Relaxed structures: Sn2SeTe

In Sn2SeTe, every Sn atom was replaced by Eu or Hg. Each began in the structure of Sn2SeTe, and the atoms and the lattice relaxed within its symmetry.

Sn2SeTe (Pmmn), relaxed in PBEsol (our DFT code):
{"group": "Pmmn", "origin": 2, "cell": {"a": 4.324, "b": 6.141, "c": 8.64}, "sites": [["Se", "2a", 0.25, 0.25, 0.124], ["Sn", "2b", 0.25, 0.75, 0.114], ["Sn", "2b", 0.25, 0.75, 0.6406], ["Te", "2a", 0.25, 0.25, 0.6245]]}

Sn2SeTe (Pmmn), relaxed in SOGGA11 (VASP):
{"group": "Pmmn", "origin": 2, "cell": {"a": 4.298, "b": 6.095, "c": 8.573}, "sites": [["Se", "2a", 0.25, 0.25, 0.1242], ["Sn", "2b", 0.25, 0.75, 0.1128], ["Sn", "2b", 0.25, 0.75, 0.6405], ["Te", "2a", 0.25, 0.25, 0.6237]]}

Sn2SeTe (Pmmn), relaxed in LDA (CP2K):
{"group": "Pmmn", "origin": 2, "cell": {"a": 4.294, "b": 6.096, "c": 8.579}, "sites": [["Se", "2a", 0.25, 0.25, 0.1242], ["Sn", "2b", 0.25, 0.75, 0.1142], ["Sn", "2b", 0.25, 0.75, 0.641], ["Te", "2a", 0.25, 0.25, 0.6249]]}

Eu2SeTe (Pmmn), spin-polarized, relaxed in r2SCAN (VASP):
{"group": "Pmmn", "origin": 2, "cell": {"a": 4.452, "b": 6.346, "c": 8.96}, "sites": [["Eu", "2b", 0.25, 0.75, 0.112], ["Eu", "2b", 0.25, 0.75, 0.6399], ["Se", "2a", 0.25, 0.25, 0.122], ["Te", "2a", 0.25, 0.25, 0.626]]}

Hg2SeTe (Pmmn), unstable to distortion according to a learned potential, relaxed in PBEsol (our DFT code):
{"group": "Pmmn", "origin": 2, "cell": {"a": 4.083, "b": 5.932, "c": 8.243}, "sites": [["Hg", "2b", 0.25, 0.75, 0.112], ["Hg", "2b", 0.25, 0.75, 0.6394], ["Se", "2a", 0.25, 0.25, 0.1175], ["Te", "2a", 0.25, 0.25, 0.6306]]}

Hg2SeTe (Pmmn), unstable to distortion according to a learned potential, relaxed in SOGGA11 (VASP):
{"group": "Pmmn", "origin": 2, "cell": {"a": 4.098, "b": 5.939, "c": 8.292}, "sites": [["Hg", "2b", 0.25, 0.75, 0.113], ["Hg", "2b", 0.25, 0.75, 0.6417], ["Se", "2a", 0.25, 0.25, 0.1183], ["Te", "2a", 0.25, 0.25, 0.627]]}

Hg2SeTe (Pmmn), unstable to distortion according to a learned potential, relaxed in LDA (CP2K):
{"group": "Pmmn", "origin": 2, "cell": {"a": 4.074, "b": 5.865, "c": 8.217}, "sites": [["Hg", "2b", 0.25, 0.75, 0.1116], ["Hg", "2b", 0.25, 0.75, 0.6402], ["Se", "2a", 0.25, 0.25, 0.1178], ["Te", "2a", 0.25, 0.25, 0.6306]]}

Hg2SeTe (Pmmn), held on the lattice of Sn2SeTe, relaxed in PBEsol (our DFT code):
{"group": "Pmmn", "origin": 2, "cell": {"a": 4.315, "b": 6.149, "c": 8.613}, "sites": [["Hg", "2b", 0.25, 0.75, 0.1094], ["Hg", "2b", 0.25, 0.75, 0.6427], ["Se", "2a", 0.25, 0.25, 0.1105], ["Te", "2a", 0.25, 0.25, 0.6391]]}

Hg2SeTe (Pmmn), held on the lattice of Sn2SeTe, relaxed in SOGGA11 (VASP):
{"group": "Pmmn", "origin": 2, "cell": {"a": 4.291, "b": 6.1, "c": 8.551}, "sites": [["Hg", "2b", 0.25, 0.75, 0.1113], ["Hg", "2b", 0.25, 0.75, 0.6431], ["Se", "2a", 0.25, 0.25, 0.1165], ["Te", "2a", 0.25, 0.25, 0.6289]]}

Hg2SeTe (Pmmn), held on the lattice of Sn2SeTe, relaxed in r2SCAN (VASP):
{"group": "Pmmn", "origin": 2, "cell": {"a": 4.367, "b": 6.224, "c": 8.725}, "sites": [["Hg", "2b", 0.25, 0.75, 0.1097], ["Hg", "2b", 0.25, 0.75, 0.6468], ["Se", "2a", 0.25, 0.25, 0.1096], ["Te", "2a", 0.25, 0.25, 0.6392]]}
